Relaxed structures: LiYbAg2Sb2

Biaxial strain was applied to LiYbAg2Sb2 in the (0001) plane. Positive strain is tensile. The atoms and the rest of the lattice relaxed, so that the only stress is the imposed one.

LiYbAg2Sb2 (P-3m1), relaxed in r2SCAN:
{"group": "P-3m1", "cell": {"a": 4.59, "c": 7.302}, "sites": [["Ag", "2d", "1/3", "2/3", 0.1399], ["Li", "1a", 0, 0, 0], ["Sb", "2d", "1/3", "2/3", 0.736], ["Yb", "1b", 0, 0, 0.5]]}

LiYbAg2Sb2 (P-3m1), relaxed in PBEsol:
{"group": "P-3m1", "cell": {"a": 4.548, "c": 7.123}, "sites": [["Ag", "2d", "1/3", "2/3", 0.1431], ["Li", "1a", 0, 0, 0], ["Sb", "2d", "1/3", "2/3", 0.734], ["Yb", "1b", 0, 0, 0.5]]}

LiYbAg2Sb2 (P-3m1), -3% biaxial strain in the (0001) plane, relaxed in r2SCAN:
{"group": "P-3m1", "cell": {"a": 4.452, "c": 7.515}, "sites": [["Ag", "2d", "1/3", "2/3", 0.1254], ["Li", "1a", 0, 0, 0], ["Sb", "2d", "1/3", "2/3", 0.7349], ["Yb", "1b", 0, 0, 0.5]]}

LiYbAg2Sb2 (P-3m1), -3% biaxial strain in the (0001) plane, relaxed in PBEsol:
{"group": "P-3m1", "cell": {"a": 4.411, "c": 7.361}, "sites": [["Ag", "2d", "1/3", "2/3", 0.127], ["Li", "1a", 0, 0, 0], ["Sb", "2d", "1/3", "2/3", 0.733], ["Yb", "1b", 0, 0, 0.5]]}

LiYbAg2Sb2 (P-3m1), -1.5% biaxial strain in the (0001) plane, relaxed in r2SCAN:
{"group": "P-3m1", "cell": {"a": 4.521, "c": 7.408}, "sites": [["Ag", "2d", "1/3", "2/3", 0.132], ["Li", "1a", 0, 0, 0], ["Sb", "2d", "1/3", "2/3", 0.7353], ["Yb", "1b", 0, 0, 0.5]]}

LiYbAg2Sb2 (P-3m1), -1.5% biaxial strain in the (0001) plane, relaxed in PBEsol:
{"group": "P-3m1", "cell": {"a": 4.48, "c": 7.238}, "sites": [["Ag", "2d", "1/3", "2/3", 0.1345], ["Li", "1a", 0, 0, 0], ["Sb", "2d", "1/3", "2/3", 0.7334], ["Yb", "1b", 0, 0, 0.5]]}

LiYbAg2Sb2 (P-3m1), +1.5% biaxial strain in the (0001) plane, relaxed in r2SCAN:
{"group": "P-3m1", "cell": {"a": 4.658, "c": 7.207}, "sites": [["Ag", "2d", "1/3", "2/3", 0.148], ["Li", "1a", 0, 0, 0], ["Sb", "2d", "1/3", "2/3", 0.7369], ["Yb", "1b", 0, 0, 0.5]]}

LiYbAg2Sb2 (P-3m1), +1.5% biaxial strain in the (0001) plane, relaxed in PBEsol:
{"group": "P-3m1", "cell": {"a": 4.616, "c": 7.02}, "sites": [["Ag", "2d", "1/3", "2/3", 0.1521], ["Li", "1a", 0, 0, 0], ["Sb", "2d", "1/3", "2/3", 0.735], ["Yb", "1b", 0, 0, 0.5]]}

LiYbAg2Sb2 (P-3m1), +3% biaxial strain in the (0001) plane, relaxed in r2SCAN:
{"group": "P-3m1", "cell": {"a": 4.727, "c": 7.12}, "sites": [["Ag", "2d", "1/3", "2/3", 0.1557], ["Li", "1a", 0, 0, 0], ["Sb", "2d", "1/3", "2/3", 0.7378], ["Yb", "1b", 0, 0, 0.5]]}

LiYbAg2Sb2 (P-3m1), +3% biaxial strain in the (0001) plane, relaxed in PBEsol:
{"group": "P-3m1", "cell": {"a": 4.684, "c": 6.916}, "sites": [["Ag", "2d", "1/3", "2/3", 0.1621], ["Li", "1a", 0, 0, 0], ["Sb", "2d", "1/3", "2/3", 0.7362], ["Yb", "1b", 0, 0, 0.5]]}

LiYbAg2Sb2 (P-3m1), +3% biaxial strain in the (0001) plane, other dimensions held, relaxed in r2SCAN:
{"group": "P-3m1", "cell": {"a": 4.727, "c": 7.302}, "sites": [["Ag", "2d", "1/3", "2/3", 0.1502], ["Li", "1a", 0, 0, 0], ["Sb", "2d", "1/3", "2/3", 0.7393], ["Yb", "1b", 0, 0, 0.5]]}

LiYbAg2Sb2 (P-3m1), +3% biaxial strain in the (0001) plane, other dimensions held, relaxed in PBEsol:
{"group": "P-3m1", "cell": {"a": 4.684, "c": 7.124}, "sites": [["Ag", "2d", "1/3", "2/3", 0.1541], ["Li", "1a", 0, 0, 0], ["Sb", "2d", "1/3", "2/3", 0.738], ["Yb", "1b", 0, 0, 0.5]]}
